Relaxed structures: SiGe

Hydrostatic pressure was applied to SiGe. The atoms and the lattice relaxed at each pressure.

SiGe (P-6m2), relaxed in HSE06 (VASP):
{"group": "P-6m2", "cell": {"a": 3.907, "c": 6.45}, "sites": [["Ge", "2i", "2/3", "1/3", 0.1913], ["Si", "2g", 0, 0, 0.3168]]}

SiGe (P-6m2), relaxed in M06-SX (VASP):
{"group": "P-6m2", "cell": {"a": 3.877, "c": 6.415}, "sites": [["Ge", "2i", "2/3", "1/3", 0.1913], ["Si", "2g", 0, 0, 0.3169]]}

SiGe (P-6m2), at 1.5 GPa, relaxed in r2SCAN (VASP):
{"group": "P-6m2", "cell": {"a": 3.883, "c": 6.417}, "sites": [["Ge", "2i", "2/3", "1/3", 0.191], ["Si", "2g", 0, 0, 0.3167]]}

SiGe (P-6m2), at 1.5 GPa, relaxed in PBEsol (Quantum ESPRESSO):
{"group": "P-6m2", "cell": {"a": 3.879, "c": 6.405}, "sites": [["Ge", "2i", "2/3", "1/3", 0.1911], ["Si", "2g", 0, 0, 0.3166]]}

SiGe (P-6m2), at 1.5 GPa, relaxed in LDA (GPAW):
{"group": "P-6m2", "cell": {"a": 3.861, "c": 6.372}, "sites": [["Ge", "2i", "2/3", "1/3", 0.1908], ["Si", "2g", 0, 0, 0.3166]]}

SiGe (P-6m2), at 1.5 GPa, relaxed in HSE06 (VASP):
{"group": "P-6m2", "cell": {"a": 3.885, "c": 6.415}, "sites": [["Ge", "2i", "2/3", "1/3", 0.1912], ["Si", "2g", 0, 0, 0.3168]]}

SiGe (P-6m2), at 1.5 GPa, relaxed in M06-SX (VASP):
{"group": "P-6m2", "cell": {"a": 3.857, "c": 6.382}, "sites": [["Ge", "2i", "2/3", "1/3", 0.1912], ["Si", "2g", 0, 0, 0.3169]]}

SiGe (P-6m2), at 3 GPa, relaxed in r2SCAN (VASP):
{"group": "P-6m2", "cell": {"a": 3.862, "c": 6.384}, "sites": [["Ge", "2i", "2/3", "1/3", 0.1909], ["Si", "2g", 0, 0, 0.3167]]}

SiGe (P-6m2), at 3 GPa, relaxed in PBEsol (Quantum ESPRESSO):
{"group": "P-6m2", "cell": {"a": 3.857, "c": 6.371}, "sites": [["Ge", "2i", "2/3", "1/3", 0.1909], ["Si", "2g", 0, 0, 0.3166]]}

SiGe (P-6m2), at 3 GPa, relaxed in LDA (GPAW):
{"group": "P-6m2", "cell": {"a": 3.841, "c": 6.34}, "sites": [["Ge", "2i", "2/3", "1/3", 0.1907], ["Si", "2g", 0, 0, 0.3166]]}

SiGe (P-6m2), at 3 GPa, relaxed in HSE06 (VASP):
{"group": "P-6m2", "cell": {"a": 3.865, "c": 6.383}, "sites": [["Ge", "2i", "2/3", "1/3", 0.1911], ["Si", "2g", 0, 0, 0.3167]]}

SiGe (P-6m2), at 3 GPa, relaxed in M06-SX (VASP):
{"group": "P-6m2", "cell": {"a": 3.837, "c": 6.35}, "sites": [["Ge", "2i", "2/3", "1/3", 0.1911], ["Si", "2g", 0, 0, 0.3168]]}

SiGe (P-6m2), at 6 GPa, relaxed in r2SCAN (VASP):
{"group": "P-6m2", "cell": {"a": 3.825, "c": 6.325}, "sites": [["Ge", "2i", "2/3", "1/3", 0.1906], ["Si", "2g", 0, 0, 0.3166]]}

SiGe (P-6m2), at 6 GPa, relaxed in PBEsol (Quantum ESPRESSO):
{"group": "P-6m2", "cell": {"a": 3.818, "c": 6.31}, "sites": [["Ge", "2i", "2/3", "1/3", 0.1907], ["Si", "2g", 0, 0, 0.3166]]}

SiGe (P-6m2), at 6 GPa, relaxed in LDA (GPAW):
{"group": "P-6m2", "cell": {"a": 3.804, "c": 6.282}, "sites": [["Ge", "2i", "2/3", "1/3", 0.1905], ["Si", "2g", 0, 0, 0.3166]]}

SiGe (P-6m2), at 6 GPa, relaxed in HSE06 (VASP):
{"group": "P-6m2", "cell": {"a": 3.827, "c": 6.322}, "sites": [["Ge", "2i", "2/3", "1/3", 0.1909], ["Si", "2g", 0, 0, 0.3167]]}

SiGe (P-6m2), at 6 GPa, relaxed in M06-SX (VASP):
{"group": "P-6m2", "cell": {"a": 3.802, "c": 6.296}, "sites": [["Ge", "2i", "2/3", "1/3", 0.1909], ["Si", "2g", 0, 0, 0.3168]]}
